Relaxed structures from a DFT study of Co on Si's site in Si (Fd-3m)

They can include metastable forms and reference structures, such as a clean host or a free molecule. Learned potentials proposed many of the starting structures, and made any amorphous part.

A periodic cell (CoSi53, charge +1), relaxed in r2SCAN:
54
Lattice="8.1665 -8.1665 0 8.1665 0 8.1665 0 -8.1665 8.1665" pbc="T T T"
Si 7.508 -6.128 2.009
Si 2.039 -0.657 2.009
Si 4.775 -3.392 2.086
Si 8.838 -10.198 3.404
Si 6.134 -7.49 3.405
Si 3.401 -4.765 3.416
Si 7.497 -8.835 4.772
Si 4.762 -6.107 4.787
Si 10.217 -6.118 4.78
Si 2.06 -3.403 4.788
Si 7.486 -3.391 4.785
Si 4.775 -0.679 4.785
Si 6.13 -10.203 6.118
Si 11.577 -10.199 6.142
Si 8.854 -7.478 6.134
Si 6.132 -4.756 6.141
Si 8.83 -12.944 6.155
Si 3.389 -7.498 6.155
Si 7.498 -11.54 7.489
Si 4.791 -8.834 7.488
Si 10.216 -8.835 7.489
Si 7.497 -6.115 7.489
Si 12.921 -6.122 7.488
Si 4.769 -3.397 7.492
Si 10.211 -3.412 7.488
Si 1.964 -6.203 7.57
Si 7.571 -0.593 7.562
Si 6.123 -12.911 8.814
Si 11.553 -12.946 8.844
Si 3.421 -10.21 8.815
Si 14.318 -10.181 8.843
Co 8.85 -15.65 8.936
Si 8.863 -10.193 8.858
Si 6.138 -7.47 8.857
Si 11.574 -7.484 8.86
Si 8.849 -4.758 8.86
Si 10.224 -11.558 10.203
Si 7.496 -8.836 10.207
Si 12.943 -8.841 10.206
Si 4.773 -6.11 10.204
Si 10.214 -6.118 10.209
Si 7.489 -3.391 10.205
Si 11.576 -15.621 11.569
Si 8.883 -12.925 11.568
Si 14.3 -12.919 11.57
Si 6.145 -10.186 11.588
Si 11.58 -10.198 11.57
Si 8.855 -7.479 11.569
Si 12.94 -11.558 12.92
Si 10.218 -8.833 12.924
Si 7.498 -6.117 12.923
Si 14.322 -15.619 14.314
Si 11.585 -12.914 14.287
Si 8.883 -10.177 14.314

A periodic cell (CoSi53, net moment 1 μB), relaxed in HSE06:
54
Lattice="8.1665 -8.1665 0 8.1665 0 8.1665 0 -8.1665 8.1665" pbc="T T T"
Si 7.46 -6.132 2.034
Si 4.754 -3.394 2.032
Si 2.032 -0.682 2.03
Si 8.822 -10.204 3.385
Si 6.103 -7.487 3.391
Si 3.393 -4.753 3.399
Si 7.482 -8.83 4.745
Si 10.196 -6.118 4.746
Si 4.748 -6.122 4.751
Si 2.025 -3.401 4.756
Si 7.48 -3.387 4.754
Si 4.757 -0.664 4.755
Si 8.864 -12.943 6.149
Si 6.123 -10.196 6.107
Si 11.559 -10.203 6.106
Si 8.839 -7.478 6.121
Si 3.384 -7.444 6.141
Si 6.111 -4.756 6.107
Si 7.491 -11.553 7.459
Si 4.769 -8.822 7.455
Si 10.201 -8.844 7.468
Si 7.473 -6.112 7.467
Si 12.907 -6.121 7.462
Si 4.75 -3.395 7.462
Si 10.191 -3.404 7.467
Si 2.052 -6.116 7.554
Si 7.449 -0.699 7.565
Co 8.835 -15.645 8.846
Si 6.123 -12.929 8.797
Si 11.582 -12.904 8.819
Si 3.393 -10.19 8.792
Si 8.836 -10.197 8.842
Si 14.249 -10.231 8.837
Si 6.123 -7.478 8.843
Si 11.55 -7.477 8.839
Si 8.839 -4.764 8.843
Si 10.214 -11.553 10.182
Si 7.478 -8.838 10.201
Si 12.908 -8.843 10.189
Si 4.769 -6.098 10.183
Si 10.199 -6.117 10.204
Si 7.47 -3.402 10.187
Si 11.56 -15.622 11.54
Si 8.855 -12.928 11.54
Si 14.294 -12.928 11.574
Si 6.112 -10.2 11.563
Si 11.552 -10.193 11.576
Si 8.834 -7.477 11.572
Si 12.926 -11.558 12.914
Si 10.202 -8.82 12.939
Si 7.488 -6.115 12.942
Si 14.301 -15.654 14.313
Si 11.556 -12.922 14.272
Si 8.835 -10.179 14.311

A periodic cell (CoSi53, charge +1), relaxed in DD-RSH-CAM:
54
Lattice="8.1665 -8.1665 0 8.1665 0 8.1665 0 -8.1665 8.1665" pbc="T T T"
Si 7.416 -6.039 2.12
Si 4.773 -3.393 2.071
Si 2.129 -0.748 2.12
Si 8.832 -10.213 3.426
Si 6.117 -7.497 3.427
Si 3.405 -4.761 3.424
Si 7.494 -8.836 4.78
Si 4.769 -6.114 4.781
Si 10.218 -6.117 4.784
Si 2.054 -3.394 4.78
Si 7.49 -3.397 4.778
Si 4.772 -0.674 4.779
Si 8.826 -12.918 6.128
Si 6.131 -10.202 6.131
Si 11.584 -10.205 6.143
Si 3.415 -7.505 6.13
Si 8.854 -7.478 6.141
Si 6.126 -4.751 6.143
Si 2.124 -6.042 7.419
Si 7.423 -0.742 7.422
Si 7.497 -11.544 7.491
Si 4.789 -8.836 7.491
Si 10.22 -8.839 7.486
Si 7.493 -6.113 7.487
Si 12.923 -6.119 7.49
Si 4.772 -3.394 7.504
Si 10.213 -3.409 7.49
Si 6.115 -12.905 8.827
Si 3.428 -10.217 8.827
Co 8.853 -15.646 8.886
Si 11.587 -12.915 8.867
Si 8.86 -10.193 8.857
Si 14.29 -10.207 8.867
Si 6.141 -7.474 8.857
Si 11.571 -7.48 8.859
Si 8.851 -4.76 8.858
Si 10.219 -11.553 10.206
Si 7.493 -8.84 10.211
Si 12.933 -8.837 10.209
Si 4.782 -6.115 10.207
Si 10.218 -6.114 10.212
Si 7.494 -3.399 10.207
Si 11.592 -15.619 11.591
Si 8.883 -12.909 11.591
Si 14.301 -12.921 11.576
Si 6.139 -10.193 11.592
Si 11.577 -10.198 11.575
Si 8.855 -7.478 11.568
Si 12.939 -11.559 12.927
Si 10.215 -8.834 12.92
Si 7.498 -6.119 12.919
Si 14.296 -15.616 14.293
Si 11.582 -12.917 14.298
Si 8.883 -10.203 14.292
